Relaxed structures: TaMoCN

In TaMoCN, every Mo atom was replaced by V or Nb. Each began in the structure of TaMoCN, and the atoms and the lattice relaxed within its symmetry.

TaMoCN (P-3m1), relaxed in WC (Quantum ESPRESSO):
{"group": "P-3m1", "cell": {"a": 2.915, "c": 11.506}, "sites": [["C", "2d", "1/3", "2/3", 0.8696], ["Mo", "2c", 0, 0, 0.2488], ["N", "2d", "1/3", "2/3", 0.3784], ["Ta", "1a", 0, 0, 0], ["Ta", "1b", 0, 0, 0.5]]}

TaMoCN (P-3m1), relaxed in GAM (VASP):
{"group": "P-3m1", "cell": {"a": 2.905, "c": 11.649}, "sites": [["C", "2d", "1/3", "2/3", 0.8707], ["Mo", "2c", 0, 0, 0.2467], ["N", "2d", "1/3", "2/3", 0.3784], ["Ta", "1a", 0, 0, 0], ["Ta", "1b", 0, 0, 0.5]]}

TaMoCN (P-3m1), relaxed in rSCAN (VASP):
{"group": "P-3m1", "cell": {"a": 2.931, "c": 11.516}, "sites": [["C", "2d", "1/3", "2/3", 0.8701], ["Mo", "2c", 0, 0, 0.2481], ["N", "2d", "1/3", "2/3", 0.3799], ["Ta", "1a", 0, 0, 0], ["Ta", "1b", 0, 0, 0.5]]}

TaMoCN (P-3m1), relaxed in HSE06 (our DFT code):
{"group": "P-3m1", "cell": {"a": 2.913, "c": 11.472}, "sites": [["C", "2d", "1/3", "2/3", 0.8696], ["Mo", "2c", 0, 0, 0.2485], ["N", "2d", "1/3", "2/3", 0.3792], ["Ta", "1a", 0, 0, 0], ["Ta", "1b", 0, 0, 0.5]]}

TaMoCN (P-3m1), relaxed in LDA (SIESTA):
{"group": "P-3m1", "cell": {"a": 2.895, "c": 11.427}, "sites": [["C", "2d", "1/3", "2/3", 0.8702], ["Mo", "2c", 0, 0, 0.249], ["N", "2d", "1/3", "2/3", 0.3788], ["Ta", "1a", 0, 0, 0], ["Ta", "1b", 0, 0, 0.5]]}

TaVCN (P-3m1), relaxed in PBEsol (our DFT code):
{"group": "P-3m1", "cell": {"a": 2.904, "c": 10.922}, "sites": [["C", "2d", "1/3", "2/3", 0.8644], ["N", "2d", "1/3", "2/3", 0.3697], ["Ta", "1a", 0, 0, 0], ["Ta", "1b", 0, 0, 0.5], ["V", "2c", 0, 0, 0.2498]]}

TaVCN (P-3m1), relaxed in WC (Quantum ESPRESSO):
{"group": "P-3m1", "cell": {"a": 2.911, "c": 10.935}, "sites": [["C", "2d", "1/3", "2/3", 0.8643], ["N", "2d", "1/3", "2/3", 0.3695], ["Ta", "1a", 0, 0, 0], ["Ta", "1b", 0, 0, 0.5], ["V", "2c", 0, 0, 0.2497]]}

TaVCN (P-3m1), relaxed in GAM (VASP):
{"group": "P-3m1", "cell": {"a": 2.906, "c": 11.079}, "sites": [["C", "2d", "1/3", "2/3", 0.8649], ["N", "2d", "1/3", "2/3", 0.3691], ["Ta", "1a", 0, 0, 0], ["Ta", "1b", 0, 0, 0.5], ["V", "2c", 0, 0, 0.2477]]}

TaVCN (P-3m1), relaxed in rSCAN (VASP):
{"group": "P-3m1", "cell": {"a": 2.931, "c": 10.903}, "sites": [["C", "2d", "1/3", "2/3", 0.8648], ["N", "2d", "1/3", "2/3", 0.37], ["Ta", "1a", 0, 0, 0], ["Ta", "1b", 0, 0, 0.5], ["V", "2c", 0, 0, 0.2488]]}

TaVCN (P-3m1), relaxed in HSE06 (our DFT code):
{"group": "P-3m1", "cell": {"a": 2.916, "c": 10.856}, "sites": [["C", "2d", "1/3", "2/3", 0.8642], ["N", "2d", "1/3", "2/3", 0.3696], ["Ta", "1a", 0, 0, 0], ["Ta", "1b", 0, 0, 0.5], ["V", "2c", 0, 0, 0.2487]]}

TaVCN (P-3m1), relaxed in LDA (SIESTA):
{"group": "P-3m1", "cell": {"a": 2.889, "c": 10.859}, "sites": [["C", "2d", "1/3", "2/3", 0.8648], ["N", "2d", "1/3", "2/3", 0.3699], ["Ta", "1a", 0, 0, 0], ["Ta", "1b", 0, 0, 0.5], ["V", "2c", 0, 0, 0.25]]}

TaNbCN (P-3m1), relaxed in PBEsol (our DFT code):
{"group": "P-3m1", "cell": {"a": 2.992, "c": 11.444}, "sites": [["C", "2d", "1/3", "2/3", 0.8756], ["N", "2d", "1/3", "2/3", 0.3794], ["Nb", "2c", 0, 0, 0.2482], ["Ta", "1a", 0, 0, 0], ["Ta", "1b", 0, 0, 0.5]]}

TaNbCN (P-3m1), relaxed in GAM (VASP):
{"group": "P-3m1", "cell": {"a": 2.984, "c": 11.638}, "sites": [["C", "2d", "1/3", "2/3", 0.8767], ["N", "2d", "1/3", "2/3", 0.3788], ["Nb", "2c", 0, 0, 0.2463], ["Ta", "1a", 0, 0, 0], ["Ta", "1b", 0, 0, 0.5]]}

TaNbCN (P-3m1), relaxed in rSCAN (VASP):
{"group": "P-3m1", "cell": {"a": 3.017, "c": 11.446}, "sites": [["C", "2d", "1/3", "2/3", 0.8762], ["N", "2d", "1/3", "2/3", 0.3801], ["Nb", "2c", 0, 0, 0.2473], ["Ta", "1a", 0, 0, 0], ["Ta", "1b", 0, 0, 0.5]]}

TaNbCN (P-3m1), relaxed in HSE06 (our DFT code):
{"group": "P-3m1", "cell": {"a": 3.007, "c": 11.394}, "sites": [["C", "2d", "1/3", "2/3", 0.876], ["N", "2d", "1/3", "2/3", 0.3795], ["Nb", "2c", 0, 0, 0.2473], ["Ta", "1a", 0, 0, 0], ["Ta", "1b", 0, 0, 0.5]]}

TaNbCN (P-3m1), held on the lattice of TaMoCN, relaxed in r2SCAN (our DFT code):
{"group": "P-3m1", "cell": {"a": 2.931, "c": 11.517}, "sites": [["C", "2d", "1/3", "2/3", 0.876], ["N", "2d", "1/3", "2/3", 0.3795], ["Nb", "2c", 0, 0, 0.248], ["Ta", "1a", 0, 0, 0], ["Ta", "1b", 0, 0, 0.5]]}

TaNbCN (P-3m1), held on the lattice of TaMoCN, relaxed in PBEsol (our DFT code):
{"group": "P-3m1", "cell": {"a": 2.908, "c": 11.488}, "sites": [["C", "2d", "1/3", "2/3", 0.8753], ["N", "2d", "1/3", "2/3", 0.3787], ["Nb", "2c", 0, 0, 0.2489], ["Ta", "1a", 0, 0, 0], ["Ta", "1b", 0, 0, 0.5]]}

TaNbCN (P-3m1), held on the lattice of TaMoCN, relaxed in GAM (VASP):
{"group": "P-3m1", "cell": {"a": 2.905, "c": 11.65}, "sites": [["C", "2d", "1/3", "2/3", 0.8762], ["N", "2d", "1/3", "2/3", 0.3782], ["Nb", "2c", 0, 0, 0.247], ["Ta", "1a", 0, 0, 0], ["Ta", "1b", 0, 0, 0.5]]}

TaNbCN (P-3m1), held on the lattice of TaMoCN, relaxed in rSCAN (VASP):
{"group": "P-3m1", "cell": {"a": 2.931, "c": 11.516}, "sites": [["C", "2d", "1/3", "2/3", 0.8758], ["N", "2d", "1/3", "2/3", 0.3791], ["Nb", "2c", 0, 0, 0.248], ["Ta", "1a", 0, 0, 0], ["Ta", "1b", 0, 0, 0.5]]}

TaNbCN (P-3m1), held on the lattice of TaMoCN, relaxed in HSE06 (our DFT code):
{"group": "P-3m1", "cell": {"a": 2.913, "c": 11.472}, "sites": [["C", "2d", "1/3", "2/3", 0.8753], ["N", "2d", "1/3", "2/3", 0.3786], ["Nb", "2c", 0, 0, 0.2482], ["Ta", "1a", 0, 0, 0], ["Ta", "1b", 0, 0, 0.5]]}
